Relaxed structures: RbKMgH4

Hydrostatic pressure was applied to RbKMgH4. The atoms and the lattice relaxed at each pressure.

RbKMgH4 (I4mm), relaxed in PBEsol+D4 (our DFT code):
{"group": "I4mm", "cell": {"a": 4.024, "c": 13.634}, "sites": [["H", "2a", 0, 0, 0.2054], ["H", "2a", 0, 0, 0.4967], ["H", "4b", 0, 0.5, 0.3495], ["K", "2a", 0, 0, 0.7108], ["Mg", "2a", 0, 0, 0.3504], ["Rb", "2a", 0, 0, 0.9989]]}

RbKMgH4 (I4mm), relaxed in SCAN+rVV10 (VASP):
{"group": "I4mm", "cell": {"a": 4.048, "c": 13.772}, "sites": [["H", "2a", 0, 0, 0.2072], ["H", "2a", 0, 0, 0.495], ["H", "4b", 0, 0.5, 0.3492], ["K", "2a", 0, 0, 0.7107], ["Mg", "2a", 0, 0, 0.3506], ["Rb", "2a", 0, 0, 0.9994]]}

RbKMgH4 (I4mm), at 5 GPa, relaxed in r2SCAN (our DFT code):
{"group": "I4mm", "cell": {"a": 3.882, "c": 13.108}, "sites": [["H", "2a", 0, 0, 0.2039], ["H", "2a", 0, 0, 0.4998], ["H", "4b", 0, 0.5, 0.3492], ["K", "2a", 0, 0, 0.7061], ["Mg", "2a", 0, 0, 0.3505], ["Rb", "2a", 0, 0, 0.0024]]}

RbKMgH4 (I4mm), at 5 GPa, relaxed in PBEsol (VASP):
{"group": "I4mm", "cell": {"a": 3.859, "c": 12.98}, "sites": [["H", "2a", 0, 0, 0.2026], ["H", "2a", 0, 0, 0.5012], ["H", "4b", 0, 0.5, 0.3495], ["K", "2a", 0, 0, 0.7062], ["Mg", "2a", 0, 0, 0.3507], ["Rb", "2a", 0, 0, 0.0016]]}

RbKMgH4 (I4mm), at 5 GPa, relaxed in PBEsol+D4 (our DFT code):
{"group": "I4mm", "cell": {"a": 3.833, "c": 12.893}, "sites": [["H", "2a", 0, 0, 0.2022], ["H", "2a", 0, 0, 0.5017], ["H", "4b", 0, 0.5, 0.3494], ["K", "2a", 0, 0, 0.7058], ["Mg", "2a", 0, 0, 0.3506], ["Rb", "2a", 0, 0, 0.002]]}

RbKMgH4 (I4mm), at 5 GPa, relaxed in SCAN+rVV10 (VASP):
{"group": "I4mm", "cell": {"a": 3.861, "c": 13.037}, "sites": [["H", "2a", 0, 0, 0.2037], ["H", "2a", 0, 0, 0.4999], ["H", "4b", 0, 0.5, 0.3494], ["K", "2a", 0, 0, 0.7057], ["Mg", "2a", 0, 0, 0.3502], ["Rb", "2a", 0, 0, 0.0029]]}

RbKMgH4 (I4mm), at 5 GPa, relaxed in r2SCAN+D3(BJ) (GPAW):
{"group": "I4mm", "cell": {"a": 3.852, "c": 13.009}, "sites": [["H", "2a", 0, 0, 0.2035], ["H", "2a", 0, 0, 0.5005], ["H", "4b", 0, 0.5, 0.3492], ["K", "2a", 0, 0, 0.7054], ["Mg", "2a", 0, 0, 0.3505], ["Rb", "2a", 0, 0, 0.0029]]}

RbKMgH4 (I4mm), at 10 GPa, relaxed in r2SCAN (our DFT code):
{"group": "I4mm", "cell": {"a": 3.754, "c": 12.683}, "sites": [["H", "2a", 0, 0, 0.2028], ["H", "2a", 0, 0, 0.5017], ["H", "4b", 0, 0.5, 0.3491], ["K", "2a", 0, 0, 0.7036], ["Mg", "2a", 0, 0, 0.3507], ["Rb", "2a", 0, 0, 0.0041]]}

RbKMgH4 (I4mm), at 10 GPa, relaxed in PBEsol (VASP):
{"group": "I4mm", "cell": {"a": 3.734, "c": 12.561}, "sites": [["H", "2a", 0, 0, 0.2015], ["H", "2a", 0, 0, 0.5031], ["H", "4b", 0, 0.5, 0.3493], ["K", "2a", 0, 0, 0.7039], ["Mg", "2a", 0, 0, 0.3509], ["Rb", "2a", 0, 0, 0.0032]]}

RbKMgH4 (I4mm), at 10 GPa, relaxed in PBEsol+D4 (our DFT code):
{"group": "I4mm", "cell": {"a": 3.709, "c": 12.481}, "sites": [["H", "2a", 0, 0, 0.2012], ["H", "2a", 0, 0, 0.5034], ["H", "4b", 0, 0.5, 0.3493], ["K", "2a", 0, 0, 0.7037], ["Mg", "2a", 0, 0, 0.3508], ["Rb", "2a", 0, 0, 0.0035]]}

RbKMgH4 (I4mm), at 10 GPa, relaxed in SCAN+rVV10 (VASP):
{"group": "I4mm", "cell": {"a": 3.738, "c": 12.642}, "sites": [["H", "2a", 0, 0, 0.2029], ["H", "2a", 0, 0, 0.5015], ["H", "4b", 0, 0.5, 0.3492], ["K", "2a", 0, 0, 0.7033], ["Mg", "2a", 0, 0, 0.3505], ["Rb", "2a", 0, 0, 0.0045]]}

RbKMgH4 (I4mm), at 10 GPa, relaxed in r2SCAN+D3(BJ) (GPAW):
{"group": "I4mm", "cell": {"a": 3.729, "c": 12.605}, "sites": [["H", "2a", 0, 0, 0.2026], ["H", "2a", 0, 0, 0.5021], ["H", "4b", 0, 0.5, 0.349], ["K", "2a", 0, 0, 0.7032], ["Mg", "2a", 0, 0, 0.3507], ["Rb", "2a", 0, 0, 0.0046]]}

RbKMgH4 (I4mm), at 15 GPa, relaxed in r2SCAN (our DFT code):
{"group": "I4mm", "cell": {"a": 3.659, "c": 12.379}, "sites": [["H", "2a", 0, 0, 0.2024], ["H", "2a", 0, 0, 0.5026], ["H", "4b", 0, 0.5, 0.349], ["K", "2a", 0, 0, 0.7021], ["Mg", "2a", 0, 0, 0.3509], ["Rb", "2a", 0, 0, 0.0054]]}

RbKMgH4 (I4mm), at 15 GPa, relaxed in PBEsol (VASP):
{"group": "I4mm", "cell": {"a": 3.641, "c": 12.263}, "sites": [["H", "2a", 0, 0, 0.201], ["H", "2a", 0, 0, 0.5041], ["H", "4b", 0, 0.5, 0.3491], ["K", "2a", 0, 0, 0.7025], ["Mg", "2a", 0, 0, 0.351], ["Rb", "2a", 0, 0, 0.0044]]}

RbKMgH4 (I4mm), at 15 GPa, relaxed in PBEsol+D4 (our DFT code):
{"group": "I4mm", "cell": {"a": 3.616, "c": 12.185}, "sites": [["H", "2a", 0, 0, 0.2008], ["H", "2a", 0, 0, 0.5043], ["H", "4b", 0, 0.5, 0.349], ["K", "2a", 0, 0, 0.7023], ["Mg", "2a", 0, 0, 0.351], ["Rb", "2a", 0, 0, 0.0047]]}

RbKMgH4 (I4mm), at 15 GPa, relaxed in SCAN+rVV10 (VASP):
{"group": "I4mm", "cell": {"a": 3.647, "c": 12.34}, "sites": [["H", "2a", 0, 0, 0.2024], ["H", "2a", 0, 0, 0.5028], ["H", "4b", 0, 0.5, 0.3487], ["K", "2a", 0, 0, 0.702], ["Mg", "2a", 0, 0, 0.3511], ["Rb", "2a", 0, 0, 0.0054]]}

RbKMgH4 (I4mm), at 15 GPa, relaxed in r2SCAN+D3(BJ) (GPAW):
{"group": "I4mm", "cell": {"a": 3.637, "c": 12.312}, "sites": [["H", "2a", 0, 0, 0.2022], ["H", "2a", 0, 0, 0.5029], ["H", "4b", 0, 0.5, 0.3489], ["K", "2a", 0, 0, 0.7017], ["Mg", "2a", 0, 0, 0.3509], ["Rb", "2a", 0, 0, 0.0057]]}

RbKMgH4 (I4mm), at 20 GPa, relaxed in r2SCAN (our DFT code):
{"group": "I4mm", "cell": {"a": 3.583, "c": 12.141}, "sites": [["H", "2a", 0, 0, 0.2022], ["H", "2a", 0, 0, 0.5031], ["H", "4b", 0, 0.5, 0.3488], ["K", "2a", 0, 0, 0.7009], ["Mg", "2a", 0, 0, 0.351], ["Rb", "2a", 0, 0, 0.0064]]}

RbKMgH4 (I4mm), at 20 GPa, relaxed in PBEsol (VASP):
{"group": "I4mm", "cell": {"a": 3.566, "c": 12.029}, "sites": [["H", "2a", 0, 0, 0.2008], ["H", "2a", 0, 0, 0.5047], ["H", "4b", 0, 0.5, 0.3489], ["K", "2a", 0, 0, 0.7014], ["Mg", "2a", 0, 0, 0.3512], ["Rb", "2a", 0, 0, 0.0054]]}

RbKMgH4 (I4mm), at 20 GPa, relaxed in PBEsol+D4 (our DFT code):
{"group": "I4mm", "cell": {"a": 3.541, "c": 11.953}, "sites": [["H", "2a", 0, 0, 0.2007], ["H", "2a", 0, 0, 0.5048], ["H", "4b", 0, 0.5, 0.3488], ["K", "2a", 0, 0, 0.7012], ["Mg", "2a", 0, 0, 0.3512], ["Rb", "2a", 0, 0, 0.0057]]}

RbKMgH4 (I4mm), at 20 GPa, relaxed in SCAN+rVV10 (VASP):
{"group": "I4mm", "cell": {"a": 3.572, "c": 12.108}, "sites": [["H", "2a", 0, 0, 0.2023], ["H", "2a", 0, 0, 0.5033], ["H", "4b", 0, 0.5, 0.3486], ["K", "2a", 0, 0, 0.7006], ["Mg", "2a", 0, 0, 0.3515], ["Rb", "2a", 0, 0, 0.0064]]}

RbKMgH4 (I4mm), at 20 GPa, relaxed in r2SCAN+D3(BJ) (GPAW):
{"group": "I4mm", "cell": {"a": 3.563, "c": 12.082}, "sites": [["H", "2a", 0, 0, 0.2021], ["H", "2a", 0, 0, 0.5034], ["H", "4b", 0, 0.5, 0.3487], ["K", "2a", 0, 0, 0.7006], ["Mg", "2a", 0, 0, 0.3511], ["Rb", "2a", 0, 0, 0.0067]]}
